Relaxed structures: WTaO4

Films of WTaO4 with (100) faces were cut to different thicknesses. Each has the bulk's composition, and bare surfaces. The in-plane lattice was held at the bulk's, and all atoms relaxed.

The (100) surface of WTaO4 (P-421m), 5.0 Å film, relaxed in PBE:
12
Lattice="4.9626 0 0 0 5.7 0 0 0 17.6862" pbc="T T F"
O 4.325 2.334 6.673
O 0.397 5.207 6.654
W 4.865 3.82 7.776
Ta 4.456 0.826 7.883
O 2.615 0.467 8.315
O 0.712 2.182 8.841
O 3.193 3.518 8.845
O 0.134 5.233 9.371
Ta 1.974 4.874 9.804
W 2.384 1.88 9.91
O 2.878 0.493 11.032
O 1.843 3.366 11.013

The (100) surface of WTaO4 (P-421m), 7.5 Å film, relaxed in PBE:
18
Lattice="4.9626 0 0 0 5.7 0 0 0 20.1713" pbc="T T F"
O 0.152 5.035 6.258
O 4.156 2.148 6.672
W 4.951 3.671 7.534
Ta 4.874 0.66 7.73
O 1.091 2.151 8.555
O 1.159 4.97 8.604
O 3.666 3.51 9.007
O 3.494 0.69 9.086
W 2.481 2.236 10.086
Ta 2.481 4.774 10.086
O 1.469 0.69 11.085
O 1.297 3.51 11.164
O 3.872 2.151 11.616
O 3.803 4.97 11.568
Ta 0.089 0.66 12.441
W 0.011 3.671 12.637
O 0.807 2.148 13.5
O 4.811 5.035 13.913

The (100) surface of WTaO4 (P-421m), 9.9 Å film, relaxed in PBE:
24
Lattice="4.9626 0 0 0 5.7 0 0 0 22.6564" pbc="T T F"
O 4.96 5.1 6.265
O 4.051 2.217 6.681
W 4.822 3.737 7.56
Ta 4.752 0.713 7.736
O 0.952 2.222 8.531
O 1.04 5.03 8.616
O 3.526 3.598 8.993
O 3.351 0.737 9.061
W 2.343 2.292 10.038
Ta 2.383 4.852 10.163
O 1.331 0.753 11.077
O 1.228 3.538 11.186
O 3.709 2.162 11.47
O 3.813 4.947 11.579
Ta 4.865 0.848 12.493
W 4.824 3.408 12.618
O 0.869 4.963 13.595
O 1.045 2.102 13.664
O 3.521 0.67 14.04
O 3.433 3.478 14.125
Ta 2.27 4.987 14.921
W 2.34 1.963 15.097
O 1.57 3.483 15.975
O 2.479 0.6 16.391
